Relaxed structures: NbAsP

Films of NbAsP with (100) faces were cut to different thicknesses. Each has the bulk's composition, and bare surfaces. Indices refer to the conventional cell of the ordered crystal (C2/m). The in-plane lattice was held at the bulk's, and all atoms relaxed.

NbAsP (C2/m), relaxed in PBE (GPAW):
{"group": "C2/m", "cell": {"a": 9.127, "b": 3.336, "c": 7.749, "beta": 118.28}, "sites": [["As", "4i", 0.1427, 0, 0.5285], ["Nb", "4i", 0.154, 0, 0.1882], ["P", "4i", 0.0954, 0.5, 0.8996]]}

The (100) surface of NbAsP (C2/m), 4.0 Å film, relaxed in PBE (GPAW):
6
Lattice="7.7494 0 0 0 3.3356 0 0 0 15.4859" pbc="T T F"
P 1.03 1.668 6.816
As 4.31 0 6.874
Nb 6.955 0 7.062
Nb 2.955 1.668 8.423
As 5.6 1.668 8.612
P 1.13 0 8.67

The (100) surface of NbAsP (C2/m), 8.0 Å film, relaxed in PBE (GPAW):
12
Lattice="7.7494 0 0 0 3.3356 0 0 0 19.5062" pbc="T T F"
P 1.076 1.668 6.726
As 4.292 0 6.804
Nb 7.053 0 7.039
Nb 2.961 1.668 8.509
As 5.617 1.668 8.488
P 1.002 0 8.972
P 3.319 0 10.534
Nb 1.36 1.668 10.998
As 6.452 1.668 11.018
Nb 5.016 0 12.468
As 0.028 0 12.702
P 3.244 1.668 12.78

The (100) surface of NbAsP (C2/m), 12.1 Å film, relaxed in PBE (GPAW):
18
Lattice="7.7494 0 0 0 3.3356 0 0 0 23.5264" pbc="T T F"
P 1.089 1.668 6.72
As 4.299 0 6.801
Nb 7.072 0 7.038
Nb 2.989 1.668 8.517
As 5.64 1.668 8.501
P 1.031 0 8.961
P 3.369 0 10.521
As 6.437 1.668 10.913
Nb 1.387 1.668 11
Nb 5.093 0 12.526
As 0.044 0 12.614
P 3.112 1.668 13.005
P 5.449 1.668 14.566
As 0.84 0 15.025
Nb 3.491 0 15.009
Nb 7.158 1.668 16.489
As 2.181 1.668 16.725
P 5.392 0 16.806

The (100) surface of NbAsP (C2/m), 16.1 Å film, relaxed in PBE (GPAW):
24
Lattice="7.7494 0 0 0 3.3356 0 0 0 27.5467" pbc="T T F"
P 1.085 1.668 6.692
As 4.288 0 6.769
Nb 7.072 0 7.052
Nb 2.985 1.668 8.506
As 5.634 1.668 8.507
P 1.032 0 8.959
P 3.378 0 10.514
As 6.433 1.668 10.894
Nb 1.396 1.668 10.997
Nb 5.12 0 12.536
As 0.059 0 12.606
P 3.137 1.668 13
P 5.503 1.668 14.546
As 0.832 0 14.941
Nb 3.52 0 15.011
Nb 7.244 1.668 16.549
As 2.208 1.668 16.652
P 5.263 0 17.032
P 7.608 0 18.587
As 3.006 1.668 19.039
Nb 5.655 1.668 19.041
Nb 1.568 0 20.495
As 4.352 0 20.778
P 7.555 1.668 20.855
